Hg3AsI3 (Pm)

The starting structure is a calculated one, made by putting other elements into a structure from the Materials Project or the Crystallography Open Database and relaxing it with the learned potential PET-OMat.

r2SCAN: meta-GGA DFT (VASP), gave the structure
HSE06: hybrid DFT (VASP), at the r2SCAN geometry
PBEsol: plane-wave DFT (VASP), relaxed for itself

Computing times, on virtual CPUs of a shared Intel Xeon server
Method | k-points | One run
r2SCAN (VASP) | 3×5×3 | 2.6 min on 1 CPU
PBEsol (VASP) | 3×5×3 | 72 s on 1 CPU
mBJ (VASP) | 3×5×3 | 2.3 min on 1 CPU
TASK (VASP) | 3×5×3 | 2.1 min on 1 CPU
HSE06 (VASP) | 2×4×2 | 2.4 min on 6 CPUs
HSE12 (VASP) | 2×4×2 | 3 min on 6 CPUs
One run is the wall time to compute the 7-atom cell from scratch, at fixed geometry with those k-points, plus any analysis of its bands, orbitals and charges, which differs between methods. Semilocal runs correct the energies, forces and stresses of HSE06 (VASP) and HSE12 (VASP) for a coarse k-mesh, and a single run's time leaves them out.

Spin-orbit coupling is left out of the properties listed below, though the crystal holds Hg and I. The formation energy's elemental references include the I2 molecule. The HSE06 k-mesh is coarse, which can put its gap about 0.1 eV off.

Band gap (eV): r2SCAN gives 0.54, HSE06 gives 1.02, PBEsol gives 0.19
Formation energy (eV/atom): r2SCAN gives −0.348, PBEsol gives −0.310
Volume per atom (Å³): r2SCAN gives 37.61, PBEsol gives 36.47
Bulk modulus (GPa): r2SCAN gives 15, PBEsol gives 13

In r2SCAN the gap is direct; the valence edge is mainly As p and I p; the conduction edge is mainly Hg s and As s. In GPAW, PBEsol gives a band gap of 0.27 eV (while in VASP it gives 0.19 eV).

At 0 K, PBEsol finds no imaginary vibration at the zone centre.

data_Hg3AsI3
_symmetry_space_group_name_H-M 'Pm'
_symmetry_Int_Tables_number 6
_cell_length_a 7.511
_cell_length_b 4.691
_cell_length_c 7.514
_cell_angle_alpha 90
_cell_angle_beta 96.17
_cell_angle_gamma 90
loop_
_atom_site_label
_atom_site_fract_x
_atom_site_fract_y
_atom_site_fract_z
As1 0.6953 0 0.8214
I1 0.1616 0 0.3756
I2 0.1758 0.5 0.8578
I3 0.6553 0.5 0.3069
Hg1 0.9704 0 0.0442
Hg2 0.8314 0 0.5264
Hg3 0.5621 0.5 0.8634